Relaxed structures: HfZrSe2Te2

Sheets with different numbers of (100) layers were taken from layered HfZrSe2Te2, stacked as in the bulk. Indices refer to the conventional cell of the ordered crystal (P2/m). Each sheet stands free in vacuum, and its atoms and in-plane lattice relaxed.

A sheet of HfZrSe2Te2 (P2/m), 1 layer, relaxed in r2SCAN+D3(BJ):
6
Lattice="3.8828 0 0 0 6.7131 0 0 0 16.7138" pbc="T T F"
Te 1.941 5.618 6.532
Se 0 2.212 6.865
Hf 0 0 8.357
Zr 1.941 3.357 8.357
Se 0 4.501 9.849
Te 1.941 1.096 10.182

A sheet of HfZrSe2Te2 (P2/m), 1 layer, relaxed in rVV10:
6
Lattice="3.9047 0 0 0 6.7635 0 0 0 16.7138" pbc="T T F"
Te 1.952 5.655 6.497
Se 0 2.229 6.832
Hf 0 0 8.357
Zr 1.952 3.382 8.357
Se 0 4.534 9.882
Te 1.952 1.108 10.217

A sheet of HfZrSe2Te2 (P2/m), 2 layers, relaxed in r2SCAN+D3(BJ):
12
Lattice="3.877 0 0 0 6.7011 0 0 0 23.2886" pbc="T T F"
Te 1.938 5.608 6.524
Se 0 2.208 6.857
Zr 1.938 3.35 8.346
Hf 0 6.698 8.358
Se 0 4.489 9.849
Te 1.938 1.097 10.173
Te 1.938 5.269 13.116
Se 0 1.877 13.439
Zr 1.938 3.016 14.943
Hf 0 6.369 14.931
Se 0 4.158 16.431
Te 1.938 0.758 16.764

A sheet of HfZrSe2Te2 (P2/m), 2 layers, relaxed in rVV10:
12
Lattice="3.9032 0 0 0 6.7559 0 0 0 23.2886" pbc="T T F"
Te 1.952 5.638 6.49
Se 0 2.215 6.824
Zr 1.952 3.364 8.342
Hf 0 6.739 8.361
Se 0 4.511 9.884
Te 1.952 1.1 10.209
Te 1.952 5.318 13.08
Se 0 1.907 13.404
Zr 1.952 3.054 14.946
Hf 0 6.435 14.927
Se 0 4.203 16.464
Te 1.952 0.78 16.799
